CuHfO3 (R-3)

CuHfO3 was modelled from ZnGeO3 (R-3) by replacing Ge by Hf, then replacing Zn by Cu.

VASP relaxed the cell in r2SCAN, with PBE PAW potentials (O, Cu, Hf_pv), a 520 eV cutoff, Gaussian smearing of 0.1 eV. A copy was also relaxed with PBEsol (VASP) and the machine-learned potential MACE-MPA-0.

Computing times, on virtual CPUs of a shared Intel Xeon server
Method | k-points | One run
r2SCAN (VASP) | 7×7×7 | 5.4 min on 8 CPUs
PBEsol (VASP) | 7×7×7 | 4 min on 2 CPUs
MS2 (VASP) | 7×7×7 | 12 min on 8 CPUs
MACE-MPA-0 | n/a | under 1 s on 1 CPU
One run is the wall time to compute the 10-atom cell from scratch, at fixed geometry with those k-points, plus any analysis of its bands, orbitals and charges, which differs between methods.

A machine-learned potential finds that this structure, once disturbed, distorts and gains at least 87 meV per atom. r2SCAN often misses the gap of magnetic compounds like this one. The density of states is a broadened average over interpolated bands, and can be 20% or more from the value at the Fermi level itself. Bulk CuHfO3 was computed with parallel spins. At its relaxed geometry under PBEsol, the lower of two antiparallel starts ends about 30 meV per magnetic atom higher, and no other order was tried.

The crystal is trigonal (R-3). Its primitive cell in extended XYZ format, in Å:
10
Lattice="2.6548 1.5327 4.6288 -2.6548 1.5327 4.6288 0 -3.0655 4.6288" pbc="T T T"
O -0.781 1.671 5.762
O 0.781 -1.671 8.125
O 1.838 -0.159 5.762
O -1.838 0.159 8.125
O -1.057 -1.512 5.762
O 1.057 1.512 8.125
Cu 0 0 11.881
Cu 0 0 2.005
Hf 0 0 8.949
Hf 0 0 4.937

Property | r2SCAN | PBEsol | MACE-MPA-0
Formation energy (eV/atom) | −2.438 | −2.228 | −2.305
Spin moment per atom (μB) | 0.20 | 0.20 | n/a
Volume per atom (Å³) | 11.30 | 11.18 | 11.75
Density of states at E_F (states/eV per atom) | 0.64 | 0.60 | n/a

It has no band gap in r2SCAN, and the states at the Fermi level are mainly Cu d and O p. The hybrid HSE06 in the program VASP has no result, as it failed a test of convergence.

At 0 K, MACE-MPA-0 finds it unstable against strain.